Relaxed structures: Sr2HfTiO6

The Hf and Ti atoms of Sr2HfTiO6 were arranged in different patterns on the sites that they share. All patterns used one cell of 20 atoms with 4 of these sites, and the atoms and the lattice relaxed.

Sr2HfTiO6 (P4/mmm), P4/mmm order with 67% unlike pairs, relaxed in PBEsol (VASP):
{"group": "P4/mmm", "cell": {"a": 5.64, "c": 4.019}, "sites": [["Hf", "1b", 0, 0, 0.5], ["O", "1a", 0, 0, 0], ["O", "1c", 0.5, 0.5, 0], ["O", "4k", 0.2566, 0.2566, 0.5], ["Sr", "2f", 0, 0.5, 0], ["Ti", "1d", 0.5, 0.5, 0.5]]}

Sr2HfTiO6 (P4/mmm), P4/mmm order with 33% unlike pairs, relaxed in PBEsol (VASP):
{"group": "P4/mmm", "cell": {"a": 4.015, "c": 7.962}, "sites": [["Hf", "1c", 0.5, 0.5, 0], ["O", "2e", 0, 0.5, 0.5], ["O", "2f", 0, 0.5, 0], ["O", "2h", 0.5, 0.5, 0.2597], ["Sr", "2g", 0, 0, 0.262], ["Ti", "1d", 0.5, 0.5, 0.5]]}
